Orthorhombic Re2S2TeSe from first principles

This crystal was modelled from ReSTe (F-43m) by making a 1 + 1 superlattice of Te and Se (001) planes.

How was it computed?
The geometry is from r2SCAN (VASP, 450 eV cutoff) under symmetry constraints. Single-point runs followed with TASK (VASP). Values from PBEsol (VASP) and the machine-learned potential PET-MAD-S 1.6 follow a separate relaxation.

Computing times, on virtual CPUs of a shared Intel Xeon server
Method | k-points | One run
r2SCAN (VASP) | 7×7×7 | not given
r2SCAN (GPAW) | 7×7×7 | 6.9 min on 8 CPUs
PBEsol (VASP) | 7×7×7 | not given
rSCAN (VASP) | 7×7×7 | not given
TASK (VASP) | 7×7×7 | not given
HSE06 (VASP) | 6×6×6 | not given
PET-MAD-S 1.6 | n/a | under 1 s on 1 CPU
One run is the wall time to compute the 12-atom cell from scratch, at fixed geometry with those k-points, plus any analysis of its bands, orbitals and charges, which differs between methods. HSE06 (VASP) takes its exact exchange from every second k-point along each axis.

Spin-orbit coupling is left out of the properties listed below, though the crystal holds Re and Te. The formation energy's elemental references include the S8 molecule. TASK is a meta-GGA for band gaps, whose exchange depends strongly on the kinetic energy density, with LDA correlation. The density of states is a broadened average over interpolated bands, and can be 20% or more from the value at the Fermi level itself.

What does the calculation predict?
Property | r2SCAN | PBEsol | PET-MAD-S 1.6 | TASK
Band gap (eV) | 0.00 | 0.00 | n/a | 0.16
Formation energy (eV/atom) | −0.490 | −0.461 | −0.529 | n/a
Volume per atom (Å³) | 20.36 | 19.76 | 20.06 | n/a
Bulk modulus (GPa) | n/a | n/a | 84 | n/a
Density of states within 0.4 eV of E_F (states/eV per atom) | 0.14 | 0.19 | n/a | n/a

It has no band gap in r2SCAN, and the states at the Fermi level are mainly Re d.

What is known of its stability?
At 0 K, PET-MAD-S 1.6 finds no imaginary vibration in a supercell of 48 atoms.

Where are the atoms?
data_Re2S2TeSe
_symmetry_space_group_name_H-M 'Imm2'
_symmetry_Int_Tables_number 44
_cell_length_a 6.937
_cell_length_b 7.149
_cell_length_c 9.854
_cell_angle_alpha 90
_cell_angle_beta 90
_cell_angle_gamma 90
loop_
_atom_site_label
_atom_site_fract_x
_atom_site_fract_y
_atom_site_fract_z
S1 0 0.2557 0.1291
S2 0.2653 0 0.8638
Se1 0 0.2685 0.6324
Te1 0.2502 0 0.3785
Re1 0 0.1951 0.8982
Re2 0.2032 0 0.098